Relaxed structures: In2Ga2SeTe3

In In2Ga2SeTe3, every In atom was replaced by Li, Ag or Tl. Each began in the structure of In2Ga2SeTe3, and the atoms and the lattice relaxed within its symmetry.

Ag2Ga2SeTe3 (Fmm2), held on the lattice of In2Ga2SeTe3, relaxed in PBEsol (VASP):
{"group": "Fmm2", "cell": {"a": 6.573, "b": 11.531, "c": 11.66}, "sites": [["Ag", "8b", 0.25, 0.25, 0.1911], ["Ga", "8d", 0.2382, 0, 0.0191], ["Se", "4a", 0, 0, 0.862], ["Te", "4a", 0, 0, 0.2057], ["Te", "8c", 0, 0.1764, 0.506]]}
